Relaxed structures: Pb4HgTe5

In Pb4HgTe5, every Te atom was replaced by S or Se. Each began in the structure of Pb4HgTe5, and the atoms and the lattice relaxed within its symmetry.

Pb4HgS5 (I4/mmm), unstable to distortion according to a learned potential, relaxed in PBEsol (VASP):
{"group": "I4/mmm", "cell": {"a": 4.152, "c": 28.815}, "sites": [["Hg", "2a", 0, 0, 0], ["Pb", "4e", 0, 0, 0.1993], ["Pb", "4e", 0, 0, 0.4046], ["S", "2b", 0, 0, 0.5], ["S", "4e", 0, 0, 0.0913], ["S", "4e", 0, 0, 0.2981]]}

Pb4HgSe5 (I4/mmm), unstable to distortion according to a learned potential, relaxed in r2SCAN (VASP):
{"group": "I4/mmm", "cell": {"a": 4.347, "c": 30.223}, "sites": [["Hg", "2a", 0, 0, 0], ["Pb", "4e", 0, 0, 0.1997], ["Pb", "4e", 0, 0, 0.4043], ["Se", "2b", 0, 0, 0.5], ["Se", "4e", 0, 0, 0.0926], ["Se", "4e", 0, 0, 0.2987]]}
